Relaxed structures: Nb8Ti

Biaxial strain was applied to Nb8Ti in the (100) plane. Positive strain is tensile. The atoms and the rest of the lattice relaxed, so that the only stress is the imposed one.

Nb8Ti (I4/mmm), relaxed in r2SCAN:
{"group": "I4/mmm", "cell": {"a": 9.884, "c": 3.298}, "sites": [["Nb", "8h", 0.1674, 0.1674, 0.5], ["Nb", "8i", 0, 0.3307, 0], ["Ti", "2a", 0, 0, 0]]}

Nb8Ti (I4/mmm), relaxed in PBEsol:
{"group": "I4/mmm", "cell": {"a": 9.794, "c": 3.261}, "sites": [["Nb", "8h", 0.1673, 0.1673, 0.5], ["Nb", "8i", 0, 0.331, 0], ["Ti", "2a", 0, 0, 0]]}

Nb8Ti (I4/mmm), relaxed in HSE06:
{"group": "I4/mmm", "cell": {"a": 9.852, "c": 3.286}, "sites": [["Nb", "8h", 0.1672, 0.1672, 0.5], ["Nb", "8i", 0, 0.3291, 0], ["Ti", "2a", 0, 0, 0]]}

Nb8Ti (I4/mmm), -1.2% biaxial strain in the (100) plane, relaxed in r2SCAN:
{"group": "Immm", "cell": {"a": 3.258, "b": 9.766, "c": 10.01}, "sites": [["Nb", "4g", 0, 0.3301, 0], ["Nb", "4i", 0, 0, 0.3311], ["Nb", "8l", 0, 0.333, 0.3327], ["Ti", "2a", 0, 0, 0]]}

Nb8Ti (I4/mmm), -1.2% biaxial strain in the (100) plane, relaxed in PBEsol:
{"group": "Immm", "cell": {"a": 3.221, "b": 9.677, "c": 9.915}, "sites": [["Nb", "4g", 0, 0.3304, 0], ["Nb", "4i", 0, 0, 0.3314], ["Nb", "8l", 0, 0.3332, 0.3328], ["Ti", "2a", 0, 0, 0]]}

Nb8Ti (I4/mmm), -1.2% biaxial strain in the (100) plane, relaxed in HSE06:
{"group": "Immm", "cell": {"a": 3.245, "b": 9.734, "c": 9.978}, "sites": [["Nb", "4g", 0, 0.329, 0], ["Nb", "4i", 0, 0, 0.3291], ["Nb", "8l", 0, 0.3331, 0.333], ["Ti", "2a", 0, 0, 0]]}

Nb8Ti (I4/mmm), -2.4% biaxial strain in the (100) plane, relaxed in r2SCAN:
{"group": "Immm", "cell": {"a": 3.218, "b": 9.648, "c": 10.147}, "sites": [["Nb", "4g", 0, 0.3297, 0], ["Nb", "4i", 0, 0, 0.3319], ["Nb", "8l", 0, 0.3337, 0.3326], ["Ti", "2a", 0, 0, 0]]}

Nb8Ti (I4/mmm), -2.4% biaxial strain in the (100) plane, relaxed in PBEsol:
{"group": "Immm", "cell": {"a": 3.182, "b": 9.56, "c": 10.044}, "sites": [["Nb", "4g", 0, 0.33, 0], ["Nb", "4i", 0, 0, 0.332], ["Nb", "8l", 0, 0.3338, 0.3329], ["Ti", "2a", 0, 0, 0]]}

Nb8Ti (I4/mmm), -2.4% biaxial strain in the (100) plane, relaxed in HSE06:
{"group": "Immm", "cell": {"a": 3.206, "b": 9.616, "c": 10.112}, "sites": [["Nb", "4g", 0, 0.3288, 0], ["Nb", "4i", 0, 0, 0.33], ["Nb", "8l", 0, 0.3338, 0.3328], ["Ti", "2a", 0, 0, 0]]}

Nb8Ti (I4/mmm), -3.6% biaxial strain in the (100) plane, relaxed in r2SCAN:
{"group": "Immm", "cell": {"a": 3.179, "b": 9.529, "c": 10.3}, "sites": [["Nb", "4g", 0, 0.3294, 0], ["Nb", "4i", 0, 0, 0.3331], ["Nb", "8l", 0, 0.3344, 0.3325], ["Ti", "2a", 0, 0, 0]]}

Nb8Ti (I4/mmm), -3.6% biaxial strain in the (100) plane, relaxed in PBEsol:
{"group": "Immm", "cell": {"a": 3.143, "b": 9.442, "c": 10.19}, "sites": [["Nb", "4g", 0, 0.3299, 0], ["Nb", "4i", 0, 0, 0.3329], ["Nb", "8l", 0, 0.3343, 0.3329], ["Ti", "2a", 0, 0, 0]]}

Nb8Ti (I4/mmm), -3.6% biaxial strain in the (100) plane, relaxed in HSE06:
{"group": "Immm", "cell": {"a": 3.167, "b": 9.497, "c": 10.271}, "sites": [["Nb", "4g", 0, 0.3286, 0], ["Nb", "4i", 0, 0, 0.332], ["Nb", "8l", 0, 0.3346, 0.3325], ["Ti", "2a", 0, 0, 0]]}

Nb8Ti (I4/mmm), -3.6% biaxial strain in the (100) plane, other dimensions held, relaxed in r2SCAN:
{"group": "Immm", "cell": {"a": 3.179, "b": 9.529, "c": 9.885}, "sites": [["Nb", "4g", 0, 0.33, 0], ["Nb", "4i", 0, 0, 0.3313], ["Nb", "8l", 0, 0.3338, 0.3333], ["Ti", "2a", 0, 0, 0]]}

Nb8Ti (I4/mmm), -3.6% biaxial strain in the (100) plane, other dimensions held, relaxed in PBEsol:
{"group": "Immm", "cell": {"a": 3.143, "b": 9.442, "c": 9.795}, "sites": [["Nb", "4g", 0, 0.3304, 0], ["Nb", "4i", 0, 0, 0.3315], ["Nb", "8l", 0, 0.3339, 0.3334], ["Ti", "2a", 0, 0, 0]]}

Nb8Ti (I4/mmm), -3.6% biaxial strain in the (100) plane, other dimensions held, relaxed in HSE06:
{"group": "Immm", "cell": {"a": 3.167, "b": 9.497, "c": 9.852}, "sites": [["Nb", "4g", 0, 0.3289, 0], ["Nb", "4i", 0, 0, 0.33], ["Nb", "8l", 0, 0.334, 0.3334], ["Ti", "2a", 0, 0, 0]]}
